VPd2Cu (Fmmm)

The starting structure is a calculated one, made by putting other elements into a structure from the Materials Project or the Crystallography Open Database and relaxing it with the learned potential PET-OMat.

How was it computed?
We optimised the atoms and lattice with plane-wave r2SCAN in VASP, keeping the symmetry. We then ran OFR2 (VASP) on the result. For comparison we relaxed it with PBEsol (GPAW) and the machine-learned potential MACE-MPA-0.

Computing times, on virtual CPUs of a shared Intel Xeon server
Method | k-points | One run
r2SCAN (VASP) | 9×9×8 | not given
r2SCAN (GPAW) | 9×9×8 | 16 min on 8 CPUs
PBEsol (GPAW) | 9×9×8 | 4.6 min on 8 CPUs
OFR2 (VASP) | 9×9×8 | not given
MACE-MPA-0 | n/a | under 1 s on 1 CPU
One run is the wall time to compute the 8-atom cell from scratch, at fixed geometry with those k-points, plus any analysis of its bands, orbitals and charges, which differs between methods.

To within 0.02 Å, the relaxed crystal has the higher symmetry I4/mmm. In a test of crystals so near a higher symmetry, about one in twenty had stopped over 1 meV per atom short of its minimum. r2SCAN tends to overstate a metal's moments. OFR2 is an orbital-free form of r2SCAN, made for metals, which takes the density's Laplacian in place of the kinetic energy density. The density of states is a broadened average over interpolated bands, and can be 20% or more from the value at the Fermi level itself. Bulk VPd2Cu was computed with one antiparallel order, which can lower its symmetry. At its relaxed geometry under PBEsol, the parallel order ends about 35 meV per magnetic atom higher, and no other order was tried. That test may not hold for r2SCAN, which finds much larger moments.

Where are the atoms?
Orthorhombic, Fmmm (No. 69), with a = 5.448 Å, b = 5.451 Å, c = 7.448 Å
V 4a (0, 0, 0)
Cu 4b (0, 0, 1/2)
Pd 8f (1/4, 1/4, 1/4)

What does the calculation predict?
Method | Formation energy (eV/atom) | Volume per atom (Å³) | Bulk modulus (GPa) | Density of states within 0.4 eV of E_F (states/eV per atom)
r2SCAN | −0.243 | 13.82 | n/a | 0.68
PBEsol | −0.215 | 13.42 | n/a | 0.79
MACE-MPA-0 | −0.191 | 14.04 | 162 | n/a
OFR2 | n/a | n/a | n/a | 0.74

It has no band gap in r2SCAN, and the states at the Fermi level are mainly V d and Pd d.

What is known of its stability?
At 0 K, MACE-MPA-0 finds no imaginary vibration in a supercell of 64 atoms.